Cubic Sc11IrCo3 from first principles

The starting structure is that of Sc11Ir4 (Fm-3m), with the Ir on one of its sites replaced by Co.

VASP relaxed the atoms and the lattice in PBE, with PBE PAW potentials (Sc_sv, Co, Ir), a 520 eV cutoff, Gaussian smearing of 0.1 eV and 4×4×4 k-points along the computed cell's own vectors. The spins are collinear and spin–orbit coupling is left out, so no moment has an orbital part. An atom's moment is the part within a sphere round it, so the atoms' moments needn't add up to the cell's.

Computing times, on virtual CPUs of a shared server
Method | k-points | Work | Runs | Total CPU time
PBE (VASP) | 4×4×4 | 1 cell of 30 atoms, relaxed | 4 | 8.7 h
A total includes any relaxation, mostly from another method's geometry, and further runs for band edges, spin states, other properties or references, whose cells and meshes can differ.

The PBE formation energy is against the pure elements, each relaxed by the same method, and has no fitted corrections. In a test on known compounds, such values lay typically 0.05 eV per atom from measured enthalpies, and over 0.18 in one case of ten. It doesn't show whether the crystal is stable against other compounds.

The crystal is cubic (Fm-3m). Its 30-atom cell in extended XYZ format, in Å:
30
Lattice="0 6.6247 6.6247 6.6247 0 6.6247 6.6247 6.6247 0" pbc="T T T"
Sc 4.545 2.079 4.545
Sc 8.704 8.704 11.17
Sc 11.17 11.17 11.17
Sc 11.17 8.704 8.704
Sc 2.079 2.079 2.079
Sc 2.079 4.545 4.545
Sc 4.545 4.545 2.079
Sc 8.704 11.17 8.704
Sc 6.625 6.625 2.642
Sc 10.608 6.625 6.625
Sc 2.642 6.625 6.625
Sc 6.625 2.642 6.625
Sc 6.625 10.608 6.625
Sc 6.625 6.625 10.608
Sc 5.057 8.193 5.057
Sc 8.193 8.193 5.057
Sc 5.057 8.193 8.193
Sc 5.057 5.057 5.057
Sc 8.193 5.057 5.057
Sc 8.193 8.193 8.193
Sc 5.057 5.057 8.193
Sc 8.193 5.057 8.193
Co 3.312 6.625 3.312
Co 3.312 0 3.312
Co 3.312 3.312 0
Co 0 3.312 3.312
Co 6.625 3.312 3.312
Co 3.312 3.312 6.625
Ir 6.625 6.625 6.625
Ir 0 0 0

Spin moments in μB, in the same order of atoms:
PBE: 0.00 0.00 0.00 0.00 0.00 0.00 0.00 0.00 0.00 0.00 0.00 0.00 0.00 0.00 0.00 0.00 0.00 0.00 0.00 0.00 0.00 0.00 0.00 0.00 0.00 0.00 0.00 0.00 0.00 0.00

Property | Method and value
Net spin moment of the 30-atom cell | PBE gives 0.00 μB
Formation energy | PBE gives −0.308 eV/atom
Volume | PBE gives 19.38 Å³ per atom

In PBE the state given has no atom with a moment of 0.1 μB or more, and no gap or one of under 0.1 eV. Its spins started with sizes of 2.5 μB on Co. The crystal was first relaxed from a start with parallel spins, and two other patterns of signs were then tried at that geometry. Both ended with much the same moments as the first. An order that wasn't tried may lie lower. The relaxation kept the symmetry of the atoms and their starting spins. Any distortions of under 0.02 Å were then averaged out.